Relaxed structures: La5Co2Sn

In La5Co2Sn, one Co atom in 8 was replaced by Mn, Fe or Ru. All runs used one cell of 32 atoms, in which the atoms and the lattice relaxed.

La5Co2Sn (Fmmm), relaxed in PBEsol:
{"group": "Fmmm", "cell": {"a": 11.044, "b": 11.05, "c": 13.765}, "sites": [["Co", "8g", 0.1364, 0, 0.5], ["Co", "8h", 0, 0.136, 0], ["La", "8e", 0.25, 0.25, 0], ["La", "16m", 0, 0.1588, 0.368], ["La", "16n", 0.1589, 0, 0.1323], ["Sn", "8f", 0.25, 0.25, 0.25]]}

Mn substituting for Co in La5Co2Sn (Fmmm), 1 in 8, spin-polarized, relaxed in PBEsol:
{"group": "Cmm2", "cell": {"a": 11.043, "b": 13.722, "c": 11.193}, "sites": [["Co", "2a", 0, 0, 0.1171], ["Co", "2a", 0, 0, 0.3816], ["Co", "2b", 0, 0.5, 0.6692], ["Co", "4d", 0.1311, 0.5, 0.2639], ["Co", "4d", 0.1313, 0, 0.7467], ["La", "4d", 0.2337, 0.5, 0.9926], ["La", "4d", 0.2343, 0, 0.4806], ["La", "4e", 0, 0.1308, 0.9138], ["La", "4e", 0, 0.133, 0.5951], ["La", "4e", 0, 0.3659, 0.1089], ["La", "4e", 0, 0.3694, 0.4213], ["La", "8f", 0.1582, 0.133, 0.2404], ["La", "8f", 0.1703, 0.3655, 0.7413], ["Mn", "2b", 0, 0.5, 0.8851], ["Sn", "4c", 0.25, 0.25, 0.4906], ["Sn", "4c", 0.25, 0.25, 0.9966]]}

Fe substituting for Co in La5Co2Sn (Fmmm), 1 in 8, relaxed in PBEsol:
{"group": "Cmm2", "cell": {"a": 11.027, "b": 13.778, "c": 11.043}, "sites": [["Co", "2a", 0, 0, 0.116], ["Co", "2a", 0, 0, 0.3879], ["Co", "2b", 0, 0.5, 0.6183], ["Co", "4d", 0.1342, 0, 0.7484], ["Co", "4d", 0.1365, 0.5, 0.2559], ["Fe", "2b", 0, 0.5, 0.8943], ["La", "4d", 0.2355, 0.5, 0.9942], ["La", "4d", 0.2434, 0, 0.5015], ["La", "4e", 0, 0.1291, 0.9115], ["La", "4e", 0, 0.1341, 0.5912], ["La", "4e", 0, 0.3653, 0.0931], ["La", "4e", 0, 0.3698, 0.4101], ["La", "8f", 0.1576, 0.3677, 0.7481], ["La", "8f", 0.1599, 0.1306, 0.2469], ["Sn", "4c", 0.25, 0.25, 0.4977], ["Sn", "4c", 0.25, 0.25, 0.9982]]}

Ru substituting for Co in La5Co2Sn (Fmmm), 1 in 8, relaxed in PBEsol:
{"group": "Cmm2", "cell": {"a": 11.085, "b": 13.801, "c": 11.044}, "sites": [["Co", "2a", 0, 0, 0.1129], ["Co", "2a", 0, 0, 0.3846], ["Co", "2b", 0, 0.5, 0.612], ["Co", "4d", 0.1346, 0, 0.7485], ["Co", "4d", 0.1383, 0.5, 0.2542], ["La", "4d", 0.2493, 0, 0.0021], ["La", "4d", 0.2494, 0.5, 0.4988], ["La", "4e", 0, 0.1314, 0.9064], ["La", "4e", 0, 0.132, 0.5883], ["La", "4e", 0, 0.3661, 0.0921], ["La", "4e", 0, 0.3681, 0.4109], ["La", "8f", 0.1583, 0.132, 0.2502], ["La", "8f", 0.1605, 0.3676, 0.7494], ["Ru", "2b", 0, 0.5, 0.8912], ["Sn", "4c", 0.25, 0.25, 0.4994], ["Sn", "4c", 0.25, 0.25, 0.9999]]}
